Relaxed structures: Al2B2N3As

Hydrostatic pressure was applied to Al2B2N3As. The atoms and the lattice relaxed at each pressure.

Al2B2N3As (R3m), at 1 GPa, relaxed in PBE+D3(BJ) (VASP):
{"group": "R3m", "cell": {"a": 2.748, "c": 36.906}, "sites": [["Al", "3a", 0, 0, 0.2543], ["Al", "3a", 0, 0, 0.7162], ["As", "3a", 0, 0, 0.4646], ["B", "3a", 0, 0, 0.5235], ["B", "3a", 0, 0, 0.9835], ["N", "3a", 0, 0, 0.2025], ["N", "3a", 0, 0, 0.6637], ["N", "3a", 0, 0, 0.9416]]}

Al2B2N3As (R3m), at 2 GPa, relaxed in PBE+D3(BJ) (VASP):
{"group": "R3m", "cell": {"a": 2.744, "c": 36.699}, "sites": [["Al", "3a", 0, 0, 0.2543], ["Al", "3a", 0, 0, 0.7168], ["As", "3a", 0, 0, 0.4641], ["B", "3a", 0, 0, 0.5232], ["B", "3a", 0, 0, 0.9838], ["N", "3a", 0, 0, 0.2023], ["N", "3a", 0, 0, 0.664], ["N", "3a", 0, 0, 0.9417]]}

Al2B2N3As (R3m), at 3 GPa, relaxed in PBE+D3(BJ) (VASP):
{"group": "R3m", "cell": {"a": 2.74, "c": 36.516}, "sites": [["Al", "3a", 0, 0, 0.2542], ["Al", "3a", 0, 0, 0.7173], ["As", "3a", 0, 0, 0.4636], ["B", "3a", 0, 0, 0.5229], ["B", "3a", 0, 0, 0.984], ["N", "3a", 0, 0, 0.202], ["N", "3a", 0, 0, 0.6643], ["N", "3a", 0, 0, 0.9417]]}
